Relaxed structures: CuGaO2

In CuGaO2, every Ga atom was replaced by Al, Sc or In. Each began in the structure of CuGaO2, and the atoms and the lattice relaxed within its symmetry.

CuInO2 (P4mm), held on the lattice of CuGaO2, relaxed in PBE+D3(BJ) (VASP):
{"group": "P4mm", "cell": {"a": 3.937, "c": 3.185}, "sites": [["Cu", "1b", 0.5, 0.5, 0.8552], ["In", "1a", 0, 0, 0.3], ["O", "2c", 0, 0.5, 0.9224]]}
